Computed properties of Ag2GeSiSe4 (Fmm2)

This crystal was built from Ag2GeSiTe4 (Fmm2) by replacing Te by Se.

Structure relaxed by r2SCAN in our DFT code. Relaxed separately: the hybrid HSE06 (VASP), PBEsol (our DFT code) and the machine-learned potential SevenNet-l3i5.

Computing times, on virtual CPUs of a shared AMD EPYC server
Method | k-points | One run
r2SCAN (our DFT code) | 7×7×7 | 3.1 min on 1 CPU
PBEsol (our DFT code) | 7×7×7 | 98 s on 1 CPU
revTPSS (VASP) | 7×7×7 | not given
MN15-L (VASP) | 7×7×7 | not given
rMS-RPBEl (VASP) | 7×7×7 | not given
HSE06 (VASP) | 3×3×3 | not given
SevenNet-l3i5 | n/a | under 1 s on 1 CPU
One run is the wall time to compute the 8-atom cell from scratch, at fixed geometry with those k-points, plus any analysis of its bands, orbitals and charges, which differs between methods. Semilocal runs correct the energies, forces and stresses of HSE06 (VASP) for a coarse k-mesh, and a single run's time leaves them out.

The HSE06 k-mesh is coarse, which can put its gap about 0.05 eV off.

{"space_group": "Fmm2 (No. 42)", "abc_angstrom": [7.482, 9.207, 11.566], "angles": [90, 90, 90], "sites": [["Si", "4a", 0, 0, 0.7611], ["Ge", "4a", 0, 0, 0.2283], ["Ag", "8b", 0.25, 0.25, 0.4972], ["Se", "8c", 0, 0.2907, 0.1614], ["Se", "8d", 0.2514, 0, 0.3834]]}

Si has 4 Se at 2.25 to 2.34 Å; Ag has 4 Se at 2.65 to 2.69 Å; Ge has 4 Se at 2.60 to 2.79 Å.

Band gap (eV): r2SCAN gives 0.85, HSE06 gives 1.38, PBEsol gives 0.42
Formation energy (eV/atom): r2SCAN gives −0.261, HSE06 gives −0.296, PBEsol gives −0.192, SevenNet-l3i5 gives −0.217
Volume per atom (Å³): r2SCAN gives 24.90, HSE06 gives 25.15, PBEsol gives 24.03, SevenNet-l3i5 gives 25.86
Bulk modulus (GPa): PBEsol gives 47
Harmonic-mean electron mass (m_e): r2SCAN gives 0.317, HSE06 gives 0.310, PBEsol gives 0.282
Harmonic-mean hole mass (m_e): r2SCAN gives 0.57, HSE06 gives 0.56, PBEsol gives 0.53
Shear modulus (GPa): PBEsol gives 14

In r2SCAN the gap is direct; the valence edge is mainly Se p.

At 0 K, r2SCAN finds no imaginary vibration at the zone centre, though SevenNet-l3i5 finds almost no stiffness against one strain.